Relaxed structures: LuAlZrO5

In LuAlZrO5 at 6 GPa, every Lu atom was replaced by Sc, Y or La. Each began in the structure of LuAlZrO5, and the atoms and the lattice relaxed at 6 GPa within its symmetry.

LuAlZrO5 (Amm2), at 6 GPa, relaxed in MS2 (VASP):
{"group": "Amm2", "cell": {"a": 10.365, "b": 3.8, "c": 10.22}, "sites": [["Al", "4c", 0.3134, 0, 0.3619], ["Lu", "4c", 0.198, 0, 0.6367], ["O", "2a", 0, 0, 0.7343], ["O", "2b", 0.5, 0, 0.262], ["O", "4c", 0.1405, 0, 0.4441], ["O", "4c", 0.1935, 0, 0.2137], ["O", "4c", 0.3326, 0, 0.8168], ["O", "4c", 0.3739, 0, 0.5298], ["Zr", "2a", 0, 0, 0.3154], ["Zr", "2b", 0.5, 0, 0.6823]]}

ScAlZrO5 (Amm2), at 6 GPa, relaxed in r2SCAN (VASP):
{"group": "Amm2", "cell": {"a": 10.247, "b": 3.759, "c": 9.944}, "sites": [["Al", "4c", 0.3086, 0, 0.3629], ["O", "2a", 0, 0, 0.726], ["O", "2b", 0.5, 0, 0.2706], ["O", "4c", 0.1398, 0, 0.4473], ["O", "4c", 0.1919, 0, 0.2046], ["O", "4c", 0.3254, 0, 0.8169], ["O", "4c", 0.3703, 0, 0.5343], ["Sc", "4c", 0.1983, 0, 0.6369], ["Zr", "2a", 0, 0, 0.3102], ["Zr", "2b", 0.5, 0, 0.6873]]}

ScAlZrO5 (Amm2), at 6 GPa, relaxed in PBEsol (GPAW):
{"group": "Amm2", "cell": {"a": 10.187, "b": 3.752, "c": 9.914}, "sites": [["Al", "4c", 0.3084, 0, 0.3627], ["O", "2a", 0, 0, 0.7265], ["O", "2b", 0.5, 0, 0.2706], ["O", "4c", 0.1385, 0, 0.4479], ["O", "4c", 0.1901, 0, 0.2033], ["O", "4c", 0.3249, 0, 0.816], ["O", "4c", 0.3706, 0, 0.5359], ["Sc", "4c", 0.1975, 0, 0.637], ["Zr", "2a", 0, 0, 0.3092], ["Zr", "2b", 0.5, 0, 0.6881]]}

ScAlZrO5 (Amm2), at 6 GPa, relaxed in MS2 (VASP):
{"group": "Amm2", "cell": {"a": 10.232, "b": 3.766, "c": 9.948}, "sites": [["Al", "4c", 0.3086, 0, 0.3627], ["O", "2a", 0, 0, 0.726], ["O", "2b", 0.5, 0, 0.2698], ["O", "4c", 0.1396, 0, 0.4472], ["O", "4c", 0.1921, 0, 0.2051], ["O", "4c", 0.325, 0, 0.8166], ["O", "4c", 0.3706, 0, 0.5339], ["Sc", "4c", 0.1981, 0, 0.6381], ["Zr", "2a", 0, 0, 0.3106], ["Zr", "2b", 0.5, 0, 0.6865]]}

YAlZrO5 (Amm2), at 6 GPa, relaxed in r2SCAN (VASP):
{"group": "Amm2", "cell": {"a": 10.453, "b": 3.826, "c": 10.382}, "sites": [["Al", "4c", 0.3151, 0, 0.3615], ["O", "2a", 0, 0, 0.7401], ["O", "2b", 0.5, 0, 0.2573], ["O", "4c", 0.1409, 0, 0.4429], ["O", "4c", 0.193, 0, 0.2181], ["O", "4c", 0.3358, 0, 0.8155], ["O", "4c", 0.3747, 0, 0.5277], ["Y", "4c", 0.1969, 0, 0.6366], ["Zr", "2a", 0, 0, 0.3184], ["Zr", "2b", 0.5, 0, 0.6798]]}

YAlZrO5 (Amm2), at 6 GPa, relaxed in PBEsol (GPAW):
{"group": "Amm2", "cell": {"a": 10.389, "b": 3.816, "c": 10.346}, "sites": [["Al", "4c", 0.3149, 0, 0.3614], ["O", "2a", 0, 0, 0.7408], ["O", "2b", 0.5, 0, 0.2579], ["O", "4c", 0.1402, 0, 0.443], ["O", "4c", 0.1905, 0, 0.2165], ["O", "4c", 0.3352, 0, 0.8146], ["O", "4c", 0.375, 0, 0.5295], ["Y", "4c", 0.1959, 0, 0.6365], ["Zr", "2a", 0, 0, 0.3175], ["Zr", "2b", 0.5, 0, 0.6807]]}

YAlZrO5 (Amm2), at 6 GPa, relaxed in MS2 (VASP):
{"group": "Amm2", "cell": {"a": 10.457, "b": 3.807, "c": 10.381}, "sites": [["Al", "4c", 0.3151, 0, 0.3615], ["O", "2a", 0, 0, 0.7396], ["O", "2b", 0.5, 0, 0.2573], ["O", "4c", 0.1407, 0, 0.4431], ["O", "4c", 0.1931, 0, 0.2184], ["O", "4c", 0.3358, 0, 0.8156], ["O", "4c", 0.3747, 0, 0.5277], ["Y", "4c", 0.197, 0, 0.6362], ["Zr", "2a", 0, 0, 0.3189], ["Zr", "2b", 0.5, 0, 0.6791]]}

LaAlZrO5 (Amm2), at 6 GPa, relaxed in r2SCAN (VASP):
{"group": "Amm2", "cell": {"a": 12.107, "b": 3.853, "c": 10.073}, "sites": [["Al", "4c", 0.365, 0, 0.3398], ["La", "4c", 0.2068, 0, 0.646], ["O", "2a", 0, 0, 0.7496], ["O", "2b", 0.5, 0, 0.2373], ["O", "4c", 0.1163, 0, 0.458], ["O", "4c", 0.2398, 0, 0.2466], ["O", "4c", 0.3749, 0, 0.8054], ["O", "4c", 0.3786, 0, 0.5144], ["Zr", "2a", 0, 0, 0.3371], ["Zr", "2b", 0.5, 0, 0.6556]]}

LaAlZrO5 (Amm2), at 6 GPa, relaxed in PBEsol (GPAW):
{"group": "Amm2", "cell": {"a": 11.838, "b": 3.842, "c": 10.172}, "sites": [["Al", "4c", 0.3612, 0, 0.3409], ["La", "4c", 0.2036, 0, 0.6451], ["O", "2a", 0, 0, 0.7505], ["O", "2b", 0.5, 0, 0.2355], ["O", "4c", 0.1164, 0, 0.4573], ["O", "4c", 0.2319, 0, 0.2472], ["O", "4c", 0.3724, 0, 0.8046], ["O", "4c", 0.3779, 0, 0.5155], ["Zr", "2a", 0, 0, 0.3366], ["Zr", "2b", 0.5, 0, 0.6562]]}

LaAlZrO5 (Amm2), at 6 GPa, relaxed in MS2 (VASP):
{"group": "Amm2", "cell": {"a": 12.027, "b": 3.834, "c": 10.105}, "sites": [["Al", "4c", 0.3638, 0, 0.3402], ["La", "4c", 0.2061, 0, 0.6455], ["O", "2a", 0, 0, 0.7497], ["O", "2b", 0.5, 0, 0.2372], ["O", "4c", 0.1168, 0, 0.4582], ["O", "4c", 0.2378, 0, 0.2466], ["O", "4c", 0.3741, 0, 0.8055], ["O", "4c", 0.3782, 0, 0.5144], ["Zr", "2a", 0, 0, 0.3376], ["Zr", "2b", 0.5, 0, 0.6549]]}
